Sc4BiTeSe2 (I-4m2)

This crystal was derived from Sc4BiTe3 (I4/mmm) by replacing 66.7% of the Te by Se in an ordered pattern.

How was it computed?
The geometry is from r2SCAN (VASP, 450 eV cutoff) under symmetry constraints. Values from PBEsol (GPAW) and the machine-learned potential PET-OMat-S follow a separate relaxation.

Computing times, on virtual CPUs of a shared Intel Xeon server
Method | k-points | One run
r2SCAN (VASP) | 9×9×9 | not given
PBEsol (GPAW) | 9×9×9 | 4.2 min on 8 CPUs
MS0 (VASP) | 9×9×9 | not given
PET-OMat-S | n/a | under 1 s on 1 CPU
One run is the wall time to compute the 8-atom cell from scratch, at fixed geometry with those k-points, plus any analysis of its bands, orbitals and charges, which differs between methods.

The density of states is a broadened average over interpolated bands, and can be 20% or more from the value at the Fermi level itself.

Where are the atoms?
data_Sc4BiTeSe2
_symmetry_space_group_name_H-M 'I-4m2'
_symmetry_Int_Tables_number 119
_cell_length_a 5.742
_cell_length_b 5.742
_cell_length_c 11.438
_cell_angle_alpha 90
_cell_angle_beta 90
_cell_angle_gamma 90
loop_
_atom_site_label
_atom_site_fract_x
_atom_site_fract_y
_atom_site_fract_z
Sc1 0 0.5 0.0161
Sc2 0 0 0.2636
Se1 0 0 0.5
Se2 0 0.5 0.25
Te1 0.5 0 0.25
Bi1 0 0 0

What is known of its stability?
At 0 K, PET-OMat-S finds no imaginary vibration in a supercell of 64 atoms. Its r2SCAN energy of mixing from Sc4BiTe3 and Sc4BiSe3 in the I4/mmm structure is +11 meV/atom.

What does the calculation predict?
Method | Formation energy (eV/atom) | Volume per atom (Å³) | Bulk modulus (GPa) | Density of states within 0.4 eV of E_F (states/eV per atom)
r2SCAN | −1.393 | 23.57 | n/a | 0.59
PBEsol | −1.273 | 22.57 | n/a | 0.57
PET-OMat-S | −1.184 | 23.70 | 68 | n/a

It has no band gap in r2SCAN, and the states at the Fermi level are mainly Sc d.